Relaxed structures: CsAg3Br6

One point defect at a time was put into CsAg3Br6: Br vacancy (site 6 of 6); Ag vacancy (6-fold site); Ag interstitial. The perfect cell has 30 atoms. Its lattice was held, and the atoms relaxed.

CsAg3Br6 (P1), relaxed in r2SCAN (our DFT code):
30
Lattice="4.2271 -2.4691 6.508 -6.4716 4.036 6.7352 -11.0702 -6.4158 0.229" pbc="T T T"
Cs -10.992 -6.395 0.282
Ag -3.358 -2.185 1.77
Br -5.692 -2.043 3.182
Br -1.758 0.021 3.304
Br -9.641 -3.938 3.461
Ag -6.881 -4.22 4.482
Ag -14.137 -4.19 4.634
Ag -6.78 -0.042 4.735
Ag -10.594 -6.487 4.812
Br -4.643 0.592 5.997
Br -8.457 -5.853 6.074
Br -4.65 -5.571 6.73
Br 0.546 -2.67 6.655
Cs -2.951 -2.418 6.713
Br -6.71 -2.64 6.807
Br -8.092 0.904 6.805
Br -11.906 -5.541 6.882
Cs -10.207 -2.388 6.865
Br -13.967 -2.611 6.959
Ag -6.387 -4.624 8.43
Ag -13.643 -4.595 8.582
Br -8.721 -4.482 9.842
Br -4.907 1.964 9.765
Br -1.6 0.038 9.892
Br -4.787 -2.419 9.964
Br -8.856 0.068 10.044
Br -12.044 -2.389 10.116
Ag -6.096 -0.214 11.065
Ag -9.809 -2.481 11.395
Br -7.672 -1.847 12.657

CsAg3Br6 (P1), relaxed in PBEsol (our DFT code):
30
Lattice="4.1581 -2.4322 6.4328 -6.3702 3.953 6.6514 -10.8653 -6.2512 0.2368" pbc="T T T"
Ag -3.299 -2.123 1.767
Br -5.61 -2.013 3.142
Br -1.753 0.058 3.244
Br -9.44 -3.837 3.446
Ag -6.77 -4.108 4.454
Ag -13.901 -4.064 4.606
Ag -6.666 -0.022 4.648
Ag -10.4 -6.318 4.733
Br -4.56 0.587 5.929
Br -8.295 -5.709 6.014
Br 0.564 -2.61 6.564
Cs -2.886 -2.388 6.642
Br -4.557 -5.483 6.673
Br -6.568 -2.565 6.716
Br -7.954 0.857 6.739
Br -11.688 -5.438 6.824
Cs -10.017 -2.344 6.794
Br -13.699 -2.52 6.868
Cs -17.148 -2.299 6.946
Ag -6.272 -4.511 8.352
Ag -13.403 -4.466 8.503
Br -4.849 1.895 9.641
Br -8.583 -4.401 9.726
Br -4.726 -2.33 9.829
Br -1.548 0.027 9.794
Br -8.679 0.072 9.945
Br -11.858 -2.285 9.98
Ag -6.009 -0.2 10.954
Ag -9.639 -2.41 11.232
Br -7.534 -1.801 12.513

CsAg3Br6 (P1), relaxed in r2SCAN+D3(BJ)-ATM (our DFT code):
30
Lattice="4.1439 -2.4608 6.3887 -6.4934 3.9991 6.6998 -10.9899 -6.3443 0.3332" pbc="T T T"
Cs -10.892 -6.311 0.386
Ag -3.366 -2.157 1.764
Br -5.687 -2.014 3.177
Br -1.803 -0.011 3.272
Br -9.629 -3.941 3.499
Ag -6.882 -4.186 4.458
Ag -14.091 -4.147 4.673
Ag -6.772 -0.064 4.761
Ag -10.553 -6.447 4.879
Br -4.638 0.602 6.019
Br -8.419 -5.781 6.137
Br 0.504 -2.607 6.54
Br -4.65 -5.507 6.708
Cs -2.968 -2.389 6.656
Br -6.705 -2.569 6.755
Br -8.078 0.915 6.804
Br -11.859 -5.468 6.923
Cs -10.177 -2.351 6.871
Br -13.914 -2.53 6.97
Ag -6.431 -4.58 8.367
Ag -13.64 -4.541 8.582
Br -4.971 1.947 9.662
Br -8.752 -4.436 9.781
Br -1.705 -0.019 9.769
Br -4.868 -2.434 9.875
Br -8.914 0.02 9.984
Br -12.077 -2.395 10.09
Ag -6.166 -0.225 10.943
Ag -9.837 -2.487 11.364
Br -7.703 -1.821 12.622

CsAg3Br6 (P1), relaxed in LDA (CP2K):
30
Lattice="3.9598 -2.4251 6.157 -6.4847 3.8903 6.6182 -10.7129 -6.0757 0.5249" pbc="T T T"
Ag -3.342 -2.039 1.772
Br -5.631 -1.925 3.173
Br -1.899 -0.059 3.207
Br -9.496 -3.873 3.585
Ag -6.813 -4.046 4.416
Ag -13.866 -3.966 4.745
Ag -6.683 -0.056 4.778
Ag -10.343 -6.211 4.974
Br -4.562 0.646 6.051
Br -8.223 -5.51 6.247
Br 0.451 -2.452 6.262
Cs -2.949 -2.305 6.519
Br -6.602 -2.372 6.59
Br -4.593 -5.312 6.671
Cs -10.002 -2.225 6.848
Br -7.985 0.923 6.803
Br -13.654 -2.292 6.919
Br -11.646 -5.233 6.999
Cs -17.054 -2.145 7.177
Ag -6.434 -4.384 8.258
Ag -13.487 -4.304 8.587
Br -1.876 -0.143 9.546
Br -5.064 1.886 9.463
Br -8.724 -4.27 9.659
Br -4.991 -2.405 9.693
Br -8.928 -0.063 9.875
Br -12.044 -2.325 10.021
Ag -6.245 -0.236 10.705
Ag -9.775 -2.401 11.264
Br -7.655 -1.7 12.536

A neutral Br vacancy (site 6 of 6) in CsAg3Br6 (P1), 30-atom cell, relaxed in r2SCAN (our DFT code):
29
Lattice="4.2271 -2.4691 6.508 -6.4716 4.036 6.7352 -11.0702 -6.4158 0.229" pbc="T T T"
Ag -3.41 -2.057 1.71
Br -1.978 0.096 3.042
Br -5.698 -1.794 3.174
Br -9.637 -4.242 3.944
Ag -6.869 -4.089 3.959
Ag 0.237 -0.441 4.507
Ag -14.029 -4.196 4.688
Ag -6.828 0.163 4.695
Br -4.669 0.667 5.969
Br 0.567 -2.439 6.327
Cs -6.816 -8.665 6.599
Br -11.851 -5.493 6.704
Br -6.841 -3.429 6.698
Cs -3.031 -2.399 6.687
Br -13.956 -2.557 6.88
Br -8.034 0.984 6.862
Cs -10.168 -2.278 7.172
Br -4.28 -5.76 7.322
Ag -13.577 -4.521 8.51
Ag -6.263 -4.943 8.715
Br -4.956 2.02 9.551
Br -1.606 0.056 9.798
Br -8.554 -4.55 9.932
Br -4.863 -2.405 9.952
Br -8.972 0.017 10.043
Br -12.107 -2.459 10.412
Ag -6.155 -0.176 10.899
Ag -9.751 -2.262 11.56
Br -7.548 -1.716 12.795

A neutral Br vacancy (site 6 of 6) in CsAg3Br6 (P1), 30-atom cell, relaxed in PBEsol (our DFT code):
29
Lattice="4.1581 -2.4322 6.4328 -6.3702 3.953 6.6514 -10.8653 -6.2512 0.2368" pbc="T T T"
Ag -3.385 -2.012 1.688
Br -1.983 0.078 2.977
Br -5.636 -1.787 3.133
Br -9.419 -4.165 3.909
Ag -6.705 -4.027 4.074
Ag 0.237 -0.425 4.397
Ag -6.72 0.195 4.61
Ag -13.792 -4.076 4.651
Br -4.595 0.678 5.9
Br 0.576 -2.366 6.22
Cs -6.68 -8.497 6.516
Br -11.672 -5.346 6.574
Cs -2.969 -2.359 6.603
Br -6.694 -3.276 6.679
Br -13.709 -2.453 6.822
Br -7.901 0.947 6.799
Cs -9.989 -2.22 7.096
Br -4.206 -5.659 7.216
Ag -13.314 -4.381 8.435
Ag -6.123 -4.807 8.662
Br -4.896 1.93 9.404
Br -1.507 0.044 9.663
Br -4.799 -2.319 9.814
Br -8.407 -4.44 9.876
Br -8.807 -0.004 9.921
Br -11.904 -2.413 10.276
Ag -6.087 -0.154 10.762
Ag -9.574 -2.219 11.416
Br -7.401 -1.644 12.656

A neutral Br vacancy (site 6 of 6) in CsAg3Br6 (P1), 30-atom cell, relaxed in r2SCAN+D3(BJ)-ATM (our DFT code):
29
Lattice="4.1439 -2.4608 6.3887 -6.4934 3.9991 6.6998 -10.9899 -6.3443 0.3332" pbc="T T T"
Ag -3.46 -2.085 1.74
Br -2.099 -0.058 3.073
Br -5.621 -1.74 3.321
Ag -7.014 -4.022 3.635
Br -9.773 -4.268 4.022
Ag 0.309 -0.338 4.51
Ag -14.059 -4.172 4.644
Ag -6.842 0.199 4.76
Br -4.673 0.717 6.032
Br 0.499 -2.414 6.125
Br -6.826 -3.638 6.406
Cs -6.832 -8.495 6.635
Cs -3.055 -2.356 6.616
Br -11.782 -5.404 6.812
Br -13.875 -2.444 6.776
Br -7.984 0.997 6.961
Cs -10.031 -2.267 7.165
Br -4.171 -5.693 7.515
Ag -13.543 -4.372 8.516
Ag -6.336 -4.894 8.628
Br -4.975 2.149 9.421
Br -8.645 -4.533 9.741
Br -1.732 0.074 9.71
Br -4.967 -2.419 9.877
Br -8.986 -0.142 10.069
Br -12.109 -2.399 10.377
Ag -6.238 -0.181 10.703
Ag -9.726 -2.334 11.579
Br -7.522 -1.729 12.899

A neutral Br vacancy (site 6 of 6) in CsAg3Br6 (P1), 30-atom cell, relaxed in LDA (CP2K):
29
Lattice="3.9598 -2.4251 6.157 -6.4847 3.8903 6.6182 -10.7129 -6.0757 0.5249" pbc="T T T"
Ag -3.403 -1.994 1.768
Br -2.103 -0.091 3.072
Br -5.51 -1.663 3.356
Ag -6.975 -3.848 3.614
Br -9.645 -4.121 4.012
Ag 0.279 -0.345 4.428
Ag -13.862 -3.972 4.722
Ag -6.739 0.197 4.796
Br 0.435 -2.373 5.996
Br -4.599 0.733 6.105
Br -6.718 -3.332 6.257
Cs -3.033 -2.285 6.498
Cs -6.704 -8.212 6.601
Br -13.637 -2.246 6.8
Br -11.586 -5.171 6.858
Br -7.888 0.969 6.969
Cs -9.882 -2.165 7.068
Br -4.195 -5.49 7.371
Ag -6.333 -4.587 8.496
Ag -13.37 -4.157 8.56
Br -5.054 2.038 9.295
Br -1.829 -0.041 9.483
Br -8.638 -4.324 9.628
Br -5.03 -2.348 9.679
Br -8.987 -0.167 9.968
Br -12.086 -2.296 10.255
Ag -6.317 -0.192 10.5
Ag -9.712 -2.312 11.416
Br -7.519 -1.666 12.709

A neutral Ag vacancy (6-fold site) in CsAg3Br6 (P1), 30-atom cell, spin-polarized, relaxed in r2SCAN (our DFT code):
29
Lattice="4.2271 -2.4691 6.508 -6.4716 4.036 6.7352 -11.0702 -6.4158 0.229" pbc="T T T"
Ag -3.161 -1.924 1.805
Br -1.863 0.111 3.138
Br -5.82 -2.138 3.21
Br -9.764 -3.945 3.61
Ag -6.999 -4.201 4.547
Ag -6.834 -0.183 4.728
Ag -13.577 -4.327 4.903
Br -4.591 0.545 5.771
Br -8.682 -5.647 5.979
Cs -6.879 -8.701 6.482
Br 0.568 -2.622 6.517
Br -8.022 0.935 6.74
Cs -2.95 -2.454 6.759
Br -11.771 -5.451 6.943
Br -6.709 -2.682 6.871
Br -4.633 -5.663 6.962
Br -14.055 -2.733 7.001
Cs -10.206 -2.246 6.997
Ag -2.637 1.572 8.219
Ag -6.441 -4.709 8.505
Br -1.737 -0.195 9.746
Br -4.734 1.768 9.672
Br -8.68 -4.521 9.924
Br -4.883 -2.503 9.996
Br -8.844 0.206 10.033
Br -12.107 -2.311 10.216
Ag -5.984 -0.207 11.082
Ag -9.818 -2.253 11.376
Br -7.678 -1.744 12.663

A neutral Ag vacancy (6-fold site) in CsAg3Br6 (P1), 30-atom cell, spin-polarized, relaxed in PBEsol (our DFT code):
29
Lattice="4.1581 -2.4322 6.4328 -6.3702 3.953 6.6514 -10.8653 -6.2512 0.2368" pbc="T T T"
Ag -3.117 -1.874 1.81
Br -5.703 -2.089 3.109
Br -1.847 0.089 3.189
Br -9.564 -3.791 3.578
Ag -6.928 -4.118 4.461
Ag -13.765 -4.129 4.631
Ag -6.715 -0.204 4.657
Br -4.544 0.505 5.815
Br -8.663 -5.501 5.924
Br 0.581 -2.564 6.449
Cs -6.715 -8.489 6.583
Cs -2.869 -2.427 6.606
Br -7.928 0.914 6.647
Br -6.582 -2.61 6.704
Br -4.513 -5.569 6.879
Br -13.749 -2.732 6.895
Br -11.348 -5.345 7.021
Cs -10.032 -2.158 6.954
Ag -2.496 1.498 8.168
Ag -6.304 -4.539 8.395
Br -4.631 1.717 9.593
Br -1.541 -0.181 9.738
Br -8.559 -4.398 9.792
Br -4.773 -2.381 9.796
Br -8.693 0.162 9.884
Br -11.968 -2.26 10.121
Ag -5.795 -0.205 10.977
Ag -9.667 -2.202 11.205
Br -7.521 -1.677 12.439

A neutral Ag vacancy (6-fold site) in CsAg3Br6 (P1), 30-atom cell, spin-polarized, relaxed in r2SCAN+D3(BJ)-ATM (our DFT code):
29
Lattice="4.1439 -2.4608 6.3887 -6.4934 3.9991 6.6998 -10.9899 -6.3443 0.3332" pbc="T T T"
Ag -3.238 -1.959 1.78
Br -5.805 -2.115 3.183
Br -1.88 -0.002 3.2
Br -9.747 -3.93 3.625
Ag -7.004 -4.193 4.513
Ag -6.835 -0.19 4.734
Ag -13.528 -4.29 4.947
Br -4.606 0.57 5.782
Br -8.649 -5.613 6.033
Br 0.521 -2.569 6.415
Cs -6.842 -8.62 6.644
Cs -2.963 -2.405 6.66
Br -8.016 0.945 6.738
Br -6.701 -2.607 6.786
Br -4.625 -5.583 6.902
Br -11.727 -5.399 7.024
Br -13.974 -2.636 6.996
Cs -10.169 -2.23 7.003
Ag -2.686 1.606 8.153
Ag -6.485 -4.657 8.41
Br -4.813 1.832 9.559
Br -1.833 -0.162 9.702
Br -8.731 -4.487 9.839
Br -4.959 -2.472 9.875
Br -8.928 0.115 9.948
Br -12.139 -2.348 10.188
Ag -6.047 -0.18 10.94
Ag -9.84 -2.325 11.344
Br -7.696 -1.729 12.597

A neutral Ag vacancy (6-fold site) in CsAg3Br6 (P1), 30-atom cell, spin-polarized, relaxed in LDA (CP2K) (doubtful):
29
Lattice="3.9598 -2.4251 6.157 -6.4847 3.8903 6.6182 -10.7129 -6.0757 0.5249" pbc="T T T"
Ag -3.283 -1.921 1.754
Br -5.716 -2.031 3.12
Br -1.89 -0.134 3.245
Br -9.571 -3.806 3.666
Ag -6.95 -4.078 4.446
Ag -6.762 -0.175 4.702
Ag -13.163 -4.109 5.128
Br -4.568 0.68 5.794
Br 0.464 -2.415 6.224
Br -8.371 -5.378 6.288
Cs -2.962 -2.277 6.441
Br -6.594 -2.356 6.545
Cs -6.664 -8.35 6.732
Br -7.986 0.976 6.671
Br -4.544 -5.35 6.757
Cs -9.991 -2.14 6.945
Br -13.671 -2.336 7.003
Br -11.55 -5.211 7.115
Ag -2.812 1.605 8.004
Ag -6.513 -4.431 8.221
Br -4.932 1.832 9.413
Br -2.077 -0.268 9.517
Br -5.125 -2.443 9.645
Br -8.755 -4.332 9.763
Br -8.925 0.019 9.801
Br -12.096 -2.314 10.107
Ag -6.133 -0.155 10.714
Ag -9.798 -2.344 11.253
Br -7.65 -1.625 12.446

A neutral Ag interstitial in CsAg3Br6 (P1), 30-atom cell, relaxed in r2SCAN (our DFT code):
31
Lattice="4.2271 -2.4691 6.508 -6.4716 4.036 6.7352 -11.0702 -6.4158 0.229" pbc="T T T"
Ag -7.037 -4.312 1.797
Ag -3.283 -2.161 1.827
Br -5.714 -2.072 3.149
Br -1.711 -0.031 3.285
Br -9.536 -4.07 3.351
Ag -14.177 -4.233 4.489
Ag -6.858 -4.23 4.714
Ag -6.789 -0.088 4.77
Ag -10.563 -6.53 4.858
Br -4.603 0.63 5.948
Br -8.451 -5.881 6.224
Br -4.664 -5.449 6.594
Br 0.558 -2.679 6.662
Cs -10.163 -2.459 6.674
Br -11.956 -5.503 6.828
Cs -2.922 -2.335 6.792
Br -8.075 0.883 6.832
Cs -6.432 4.009 6.754
Br -6.7 -2.52 6.859
Br -14.017 -2.55 6.97
Ag -6.44 -4.641 8.426
Ag -13.695 -4.602 8.554
Br -4.884 1.977 9.778
Br -8.742 -4.512 9.866
Br -12.01 -2.221 9.941
Br -1.63 0.024 9.851
Br -4.827 -2.505 10.023
Br -8.765 0.096 10.138
Ag -6.052 -0.246 11.085
Ag -9.74 -2.436 11.276
Br -7.644 -1.919 12.797

A neutral Ag interstitial in CsAg3Br6 (P1), 30-atom cell, relaxed in PBEsol (our DFT code):
31
Lattice="4.1581 -2.4322 6.4328 -6.3702 3.953 6.6514 -10.8653 -6.2512 0.2368" pbc="T T T"
Ag -6.916 -4.197 1.759
Ag -3.225 -2.08 1.821
Br -5.629 -2.012 3.085
Br -1.696 0.002 3.232
Br -9.365 -3.953 3.36
Ag -13.93 -4.115 4.498
Ag -6.78 -4.114 4.635
Ag -6.678 -0.064 4.687
Ag -10.355 -6.371 4.785
Br -4.518 0.614 5.896
Br -8.277 -5.742 6.168
Br -4.592 -5.407 6.541
Br 0.58 -2.6 6.562
Cs -9.964 -2.394 6.616
Br -6.541 -2.46 6.739
Cs -2.859 -2.324 6.725
Cs -6.319 3.896 6.685
Br -11.732 -5.391 6.765
Br -7.939 0.835 6.777
Br -13.745 -2.479 6.887
Ag -6.336 -4.52 8.349
Ag -13.451 -4.491 8.475
Br -8.628 -4.439 9.749
Br -4.819 1.889 9.661
Br -11.809 -2.103 9.804
Br -1.574 0.001 9.752
Br -4.773 -2.417 9.891
Br -8.595 0.119 10.041
Ag -5.965 -0.235 10.981
Ag -9.556 -2.345 11.11
Br -7.496 -1.855 12.635

A neutral Ag interstitial in CsAg3Br6 (P1), 30-atom cell, relaxed in r2SCAN+D3(BJ)-ATM (our DFT code):
31
Lattice="4.1439 -2.4608 6.3887 -6.4934 3.9991 6.6998 -10.9899 -6.3443 0.3332" pbc="T T T"
Ag -6.984 -4.276 1.848
Ag -3.307 -2.138 1.809
Br -5.686 -2.036 3.177
Br -1.755 -0.054 3.248
Br -9.501 -4.061 3.397
Ag -14.136 -4.204 4.515
Ag -6.861 -4.188 4.72
Ag -6.776 -0.089 4.795
Ag -10.522 -6.484 4.922
Br -4.603 0.638 5.982
Br -8.42 -5.804 6.293
Br 0.511 -2.617 6.535
Br -4.675 -5.37 6.558
Cs -10.138 -2.415 6.703
Cs -2.936 -2.31 6.726
Br -6.696 -2.441 6.835
Br -8.066 0.908 6.826
Br -11.898 -5.437 6.877
Br -13.972 -2.491 6.936
Cs -17.426 -2.35 7.038
Ag -6.463 -4.582 8.382
Ag -13.69 -4.551 8.551
Br -1.742 -0.043 9.731
Br -4.954 1.973 9.664
Br -8.757 -4.473 9.806
Br -4.901 -2.527 9.939
Br -12.06 -2.279 9.938
Br -8.838 0.039 10.061
Ag -6.127 -0.249 10.93
Ag -9.776 -2.463 11.255
Br -7.669 -1.88 12.742
